Ga2TeS (R3m)

The starting structure is that of GaS (R-3m), with 1/2 of the S replaced by Te in one ordered arrangement.

r2SCAN+D3(BJ): meta-GGA DFT (VASP), gave the structure
HSE06@PBE: hybrid DFT (GPAW), at the r2SCAN+D3(BJ) geometry
rev-vdW-DF2: plane-wave DFT (VASP), relaxed for itself

Computing times, on virtual CPUs of a shared Intel Xeon server
Method | k-points | One run
r2SCAN+D3(BJ) (VASP) | 9×9×9 | not given
r2SCAN+D3(BJ) (GPAW) | 9×9×9 | 1.9 min on 8 CPUs
rev-vdW-DF2 (VASP) | 9×9×9 | not given
SCAN (GPAW) | 9×9×9 | 7 min on 2 CPUs
HSE06@PBE (GPAW) | 5×5×5 | 3 min on 2 CPUs
One run is the wall time to compute the 4-atom cell from scratch, at fixed geometry with those k-points, plus any analysis of its bands, orbitals and charges, which differs between methods.

Spin-orbit coupling is left out of the properties listed below, though the crystal holds Te. The formation energy's elemental references include the S8 molecule.

data_Ga2TeS
_symmetry_space_group_name_H-M 'R3m'
_symmetry_Int_Tables_number 160
_cell_length_a 3.852
_cell_length_b 3.852
_cell_length_c 24.141
_cell_angle_alpha 90
_cell_angle_beta 90
_cell_angle_gamma 120
loop_
_atom_site_label
_atom_site_fract_x
_atom_site_fract_y
_atom_site_fract_z
S1 0 0 0.2399
Ga1 0 0 0.0459
Ga2 0 0 0.9458
Te1 0 0 0.7683

Band gap (eV): r2SCAN+D3(BJ) gives 0.97, HSE06@PBE gives 1.13, rev-vdW-DF2 gives 0.50
Formation energy (eV/atom): r2SCAN+D3(BJ) gives −0.539, rev-vdW-DF2 gives −0.461
Volume per atom (Å³): r2SCAN+D3(BJ) gives 25.84, rev-vdW-DF2 gives 26.24
Harmonic-mean electron mass (m_e): r2SCAN+D3(BJ) gives 0.202, rev-vdW-DF2 gives 0.193
Harmonic-mean hole mass (m_e): r2SCAN+D3(BJ) gives 0.42, rev-vdW-DF2 gives 0.35
Highest TO phonon at Γ (cm⁻¹): rev-vdW-DF2 gives 295

In r2SCAN+D3(BJ) the gap is nearly direct; the valence edge is mainly S p and Te p; the conduction edge is mainly Ga s, Ga p and S s.

At 0 K, rev-vdW-DF2 finds no imaginary vibration at the zone centre.